NiYScSiO6 (R3)

This crystal was modelled from MgY2GeO6 (R-3) by replacing Mg by Ni, then replacing Ge by Si, then replacing 50% of the Y by Sc in an ordered pattern.

How was it computed?
We optimised the atoms and lattice with plane-wave HSE06 in our DFT code, keeping the symmetry. We then ran PBEsol+SOC (VASP) on the result. For comparison we relaxed it with r2SCAN (our DFT code).

Computing times, on virtual CPUs of a shared Intel Xeon server
Method | k-points | One run
HSE06 (our DFT code) | 4×4×4 | 2.8 min on 2 CPUs
r2SCAN (our DFT code) | 6×6×6 | 3 min on 1 CPU
PBEsol+SOC (VASP) | 6×6×6 | not given
SCAN (VASP) | 6×6×6 | not given
TASK (GPAW) | 6×6×6 | not given
DD-r2SCANH (VASP) | 4×4×4 | not given
PBEsol+DMFT (w2dynamics) | 8×8×8 | not given
One run is the wall time to compute the 10-atom cell from scratch, at fixed geometry with those k-points, plus any analysis of its bands, orbitals and charges, which differs between methods. One run of DD-r2SCANH (VASP) leaves out the run for its permittivity. Semilocal runs correct the energies, forces and stresses of HSE06 (our DFT code) for a coarse k-mesh, and a single run's time leaves them out. DMFT's k-points and times are for primitive cells, which can have fewer atoms, and one run covers its bands and all the iterations of its loop.

Bulk NiYScSiO6 was computed with parallel spins. At its relaxed geometry under PBEsol, the lower of two antiparallel starts ends within 15 meV per magnetic atom, so the true order is left open.

Where are the atoms?
The crystal is trigonal (R3). Its primitive cell in POSCAR format:
NiYScSiO6
1.0
2.6251 1.5156 4.2048
-2.6251 1.5156 4.2048
0 -3.0312 4.2048
O Ni Si Sc Y
6 1 1 1 1
Direct
0.2716 0.6188 0.8374
0.7047 0.3547 0.1763
0.8374 0.2716 0.6188
0.1763 0.7047 0.3547
0.6188 0.8374 0.2716
0.3547 0.1763 0.7047
0.0007 0.0007 0.0007
0.5006 0.5006 0.5006
0.2799 0.2799 0.2799
0.7552 0.7552 0.7552

What does the calculation predict?
Property | HSE06 | r2SCAN | PBEsol+SOC
Band gap (eV) | 5.58 | 3.10 | 1.49
Formation energy (eV/atom) | −2.952 | −2.993 | n/a
Spin moment per atom (μB) | 0.20 | 0.20 | 0.20
Volume per atom (Å³) | 10.04 | 10.04 | n/a
Harmonic-mean electron mass (m_e) | n/a | 5.857 | n/a
Harmonic-mean hole mass (m_e) | n/a | 3.77 | n/a

Dynamical mean-field theory (PBEsol+DMFT in w2dynamics; U = 8.9 eV and J = 0.93 eV on Ni d; a static U of 8 eV on O p) describes the paramagnet at 600 K. Such results depend on U and J, and a gap is typically 0.6 eV off. The paramagnet is an insulator, whose states are 55% Ni d just below the gap and 1% just above. It has a gap of about 4.8 eV and unscreened d moments of up to 1.9 μB.

What is known of its stability?
At 0 K, HSE06 finds no imaginary vibration at the zone centre. Its HSE06 energy of mixing from NiY2SiO6 and NiSc2SiO6 in the R-3 structure is +8 meV/atom.